Relaxed structures: Zr

Superlattices of Zr and Ti were built with (0001) interfaces. Each has n planes of Zr and then n of Ti, and n was varied. Each stands free: its atoms and lattice relaxed, so the two kinds of layer share one in-plane lattice. The two pure crystals are given unstrained, in the same structure.

ZrTi (P-6m2), 1 + 1 superlattice, relaxed in PBEsol (VASP):
{"group": "P-6m2", "cell": {"a": 3.057, "c": 4.857}, "sites": [["Ti", "1a", 0, 0, 0], ["Zr", "1d", "1/3", "2/3", 0.5]]}

ZrTi (P-6m2), 1 + 1 superlattice, relaxed in PBE (ABINIT):
{"group": "P-6m2", "cell": {"a": 3.106, "c": 4.912}, "sites": [["Ti", "1a", 0, 0, 0], ["Zr", "1d", "1/3", "2/3", 0.5]]}

ZrTi (P-6m2), 1 + 1 superlattice, relaxed in r2SCAN (GPAW):
{"group": "P-6m2", "cell": {"a": 3.105, "c": 4.893}, "sites": [["Ti", "1a", 0, 0, 0], ["Zr", "1d", "1/3", "2/3", 0.5]]}

ZrTi (P-3m1), 2 + 2 superlattice, relaxed in PBEsol (VASP):
{"group": "P-3m1", "cell": {"a": 3.037, "c": 9.79}, "sites": [["Ti", "2d", "1/3", "2/3", 0.8885], ["Zr", "2d", "1/3", "2/3", 0.3613]]}

ZrTi (P-6m2), 3 + 3 superlattice, relaxed in PBEsol (VASP):
{"group": "P-6m2", "cell": {"a": 3.039, "c": 14.655}, "sites": [["Ti", "1c", "1/3", "2/3", 0], ["Ti", "2g", 0, 0, 0.1505], ["Zr", "1b", 0, 0, 0.5], ["Zr", "2h", "1/3", "2/3", 0.3158]]}
